Computed properties of Cd2Zn3S4Se (Imm2)

The starting structure is that of Zn5S4Se (I-4m2), with 2/5 of the Zn replaced by Cd in one ordered arrangement.

How was it computed?
The geometry is from HSE06 (420 eV cutoff) under symmetry constraints. Single-point runs followed with r2SCAN+rVV10. Values from r2SCAN and the machine-learned potential MACE-MPA-0+D3(BJ) follow a separate relaxation.

Computing times, on virtual CPUs of a shared AMD EPYC server
Method | k-points | One run
HSE06 | 6×6×6 | 4.6 min on 8 CPUs
r2SCAN | 6×6×6 | 1.9 min on 4 CPUs
r2SCAN+rVV10 | 6×6×6 | 93 s on 1 CPU
HISS | 4×4×4 | 3 min on 2 CPUs
MACE-MPA-0+D3(BJ) | n/a | under 1 s on 1 CPU
One run is the wall time to compute the 10-atom cell from scratch, at fixed geometry with those k-points, plus any analysis of its bands, orbitals and charges, which differs between methods. Semilocal runs correct the energies, forces and stresses of HISS for a coarse k-mesh, and a single run's time leaves them out.

The formation energy's elemental references include the S8 molecule.

What does the calculation predict?
Property | HSE06 | r2SCAN | MACE-MPA-0+D3(BJ) | r2SCAN+rVV10
Band gap (eV) | 2.29 | 1.76 | n/a | 1.68
Formation energy (eV/atom) | −0.865 | −0.885 | −0.748 | n/a
Volume per atom (Å³) | 22.67 | 22.37 | 22.25 | n/a
Bulk modulus (GPa) | n/a | n/a | 67 | n/a
Harmonic-mean electron mass (m_e) | n/a | 0.163 | n/a | 0.157
Harmonic-mean hole mass (m_e) | n/a | 0.42 | n/a | 0.40

In HSE06 the gap is direct.

What is known of its stability?
At 0 K, PBEsol in a DFT program finds no imaginary vibration at the zone centre.

Where are the atoms?
The crystal is orthorhombic (Imm2). Its primitive cell in extended XYZ format, in Å:
10
Lattice="0 -3.9777 0 -3.9946 0 0 1.9973 -1.9888 -14.268" pbc="T T T"
S 0 -1.989 -10.078
S -1.997 -3.978 -12.658
S -1.997 -3.978 -1.51
S 0 -1.989 -4.084
Zn 0 -3.978 -8.777
Zn -1.997 -1.989 -11.368
Zn 0 -3.978 -2.793
Se -1.997 -3.978 -7.349
Cd -1.997 -1.989 -5.642
Cd 0 -3.978 -14.214